Relaxed structures: IrNiSi2

Films of IrNiSi2 with (010) faces were cut to different thicknesses. Each has the bulk's composition, and bare surfaces. Indices refer to the conventional cell of the ordered crystal (Pmc21). The in-plane lattice was held at the bulk's, and all atoms relaxed.

The (010) surface of IrNiSi2 (Pmc21), 6.0 Å film, relaxed in PBE (VASP):
8
Lattice="5.4277 0 0 0 3.3067 0 0 0 18.2229" pbc="T T F"
Ir 2.841 0 6.679
Si 4.357 1.653 7.264
Si 0.992 0 8.048
Ni 2.665 1.653 8.898
Ni 5.379 1.653 9.325
Si 3.706 0 10.175
Si 1.643 1.653 10.959
Ir 0.128 0 11.544

The (010) surface of IrNiSi2 (Pmc21), 12.0 Å film, relaxed in PBE (VASP):
16
Lattice="5.4277 0 0 0 3.3067 0 0 0 24.1999" pbc="T T F"
Ir 2.861 0 6.695
Si 4.388 1.653 7.261
Si 1.006 0 8.077
Ni 2.668 1.653 8.85
Ni 5.402 1.653 9.374
Si 3.676 0 10.118
Si 1.708 1.653 10.969
Ir 0.002 0 11.74
Ir 2.716 0 12.46
Si 4.422 1.653 13.231
Si 0.962 0 14.082
Ni 2.688 1.653 14.826
Ni 5.381 1.653 15.35
Si 3.72 0 16.123
Si 1.674 1.653 16.939
Ir 0.147 0 17.505

The (010) surface of IrNiSi2 (Pmc21), 17.9 Å film, relaxed in PBE (VASP):
24
Lattice="5.4277 0 0 0 3.3067 0 0 0 30.177" pbc="T T F"
Ir 2.867 0 6.694
Si 4.394 1.653 7.261
Si 1.019 0 8.082
Ni 2.677 1.653 8.851
Ni 5.408 1.653 9.37
Si 3.676 0 10.127
Si 1.713 1.653 10.974
Ir 0.009 0 11.733
Ir 2.723 0 12.47
Si 4.439 1.653 13.231
Si 0.96 0 14.087
Ni 2.682 1.653 14.796
Ni 5.396 1.653 15.381
Si 3.673 0 16.09
Si 1.725 1.653 16.946
Ir 0.009 0 17.707
Ir 2.722 0 18.444
Si 4.426 1.653 19.203
Si 0.962 0 20.05
Ni 2.694 1.653 20.807
Ni 5.391 1.653 21.326
Si 3.732 0 22.095
Si 1.68 1.653 22.916
Ir 0.154 0 23.483
